Computed properties of CsLaIn2I6 (R3)

The starting structure is a calculated one from the Alexandria database (agm004963443).

Method
The geometry is from r2SCAN (our DFT code, 500 eV cutoff) under symmetry constraints. Values from PBEsol (our DFT code) and the machine-learned potential PET-OMat-S follow a separate relaxation.

Computing times, on virtual CPUs of a shared AMD EPYC server
Method | k-points | One run
r2SCAN (our DFT code) | 4×4×4 | 86 s on 1 CPU
r2SCAN (VASP) | 4×4×4 | not given
PBEsol (our DFT code) | 4×4×4 | 53 s on 1 CPU
r2SCAN+rVV10 (VASP) | 4×4×4 | not given
HSE06 (our DFT code) | 4×4×4 | 80 s on 6 CPUs
N12-SX (VASP) | 2×2×2 | not given
PET-OMat-S | n/a | under 1 s on 1 CPU
One run is the wall time to compute the 10-atom cell from scratch, at fixed geometry with those k-points, plus any analysis of its bands, orbitals and charges, which differs between methods.

The formation energy's elemental references include the I2 molecule.

Properties
Formation energy (eV/atom): r2SCAN gives −1.401, PBEsol gives −1.244, PET-OMat-S gives −1.253
Bulk modulus (GPa): PBEsol gives 10, PET-OMat-S gives 8
Shear modulus (GPa): PBEsol gives 2, PET-OMat-S gives 2

Stability
At 0 K, PBEsol finds no imaginary vibration at the zone centre.

Structure
The crystal is trigonal (R3). Its primitive cell in extended XYZ format, in Å:
10
Lattice="4.3902 2.5347 7.7335 -4.3902 2.5347 7.7335 0 -5.0693 7.7335" pbc="T T T"
In 0 0 16.489
In 0 0 4.512
I 2.671 0.139 10.309
I -1.215 -2.383 10.309
I -1.456 2.244 10.309
I 0.818 -2.329 14.079
I -2.426 0.456 14.079
I 1.608 1.873 14.079
Cs 0 0 23.135
La 0 0 12.011

Cs has 6 I at 3.81 to 3.96 Å; La has 6 I at 3.17 to 3.22 Å; In has 6 I at 3.40 to 3.54 Å.